Relaxed structures: YIr2Si2

Hydrostatic pressure was applied to YIr2Si2. The atoms and the lattice relaxed at each pressure.

YIr2Si2 (I4/mmm), relaxed in LDA (our DFT code):
{"group": "I4/mmm", "cell": {"a": 4.013, "c": 9.839}, "sites": [["Ir", "4d", 0, 0.5, 0.25], ["Si", "4e", 0, 0, 0.3789], ["Y", "2a", 0, 0, 0]]}

YIr2Si2 (I4/mmm), relaxed in PBE (VASP):
{"group": "I4/mmm", "cell": {"a": 4.08, "c": 9.981}, "sites": [["Ir", "4d", 0, 0.5, 0.25], ["Si", "4e", 0, 0, 0.3787], ["Y", "2a", 0, 0, 0]]}

YIr2Si2 (I4/mmm), at 3 GPa, relaxed in LDA (our DFT code) (doubtful):
{"group": "I4/mmm", "cell": {"a": 3.995, "c": 9.785}, "sites": [["Ir", "4d", 0, 0.5, 0.25], ["Si", "4e", 0, 0, 0.3794], ["Y", "2a", 0, 0, 0]]}

YIr2Si2 (I4/mmm), at 3 GPa, relaxed in r2SCAN (our DFT code):
{"group": "I4/mmm", "cell": {"a": 4.043, "c": 9.874}, "sites": [["Ir", "4d", 0, 0.5, 0.25], ["Si", "4e", 0, 0, 0.3783], ["Y", "2a", 0, 0, 0]]}

YIr2Si2 (I4/mmm), at 6 GPa, relaxed in LDA (our DFT code) (doubtful):
{"group": "I4/mmm", "cell": {"a": 3.978, "c": 9.735}, "sites": [["Ir", "4d", 0, 0.5, 0.25], ["Si", "4e", 0, 0, 0.3799], ["Y", "2a", 0, 0, 0]]}

YIr2Si2 (I4/mmm), at 6 GPa, relaxed in r2SCAN (our DFT code):
{"group": "I4/mmm", "cell": {"a": 4.025, "c": 9.82}, "sites": [["Ir", "4d", 0, 0.5, 0.25], ["Si", "4e", 0, 0, 0.3788], ["Y", "2a", 0, 0, 0]]}

YIr2Si2 (I4/mmm), at 9 GPa, relaxed in LDA (our DFT code) (doubtful):
{"group": "I4/mmm", "cell": {"a": 3.962, "c": 9.689}, "sites": [["Ir", "4d", 0, 0.5, 0.25], ["Si", "4e", 0, 0, 0.3803], ["Y", "2a", 0, 0, 0]]}

YIr2Si2 (I4/mmm), at 9 GPa, relaxed in PBE (VASP):
{"group": "I4/mmm", "cell": {"a": 4.022, "c": 9.813}, "sites": [["Ir", "4d", 0, 0.5, 0.25], ["Si", "4e", 0, 0, 0.3803], ["Y", "2a", 0, 0, 0]]}

YIr2Si2 (I4/mmm), at 9 GPa, relaxed in r2SCAN (our DFT code):
{"group": "I4/mmm", "cell": {"a": 4.008, "c": 9.77}, "sites": [["Ir", "4d", 0, 0.5, 0.25], ["Si", "4e", 0, 0, 0.3793], ["Y", "2a", 0, 0, 0]]}
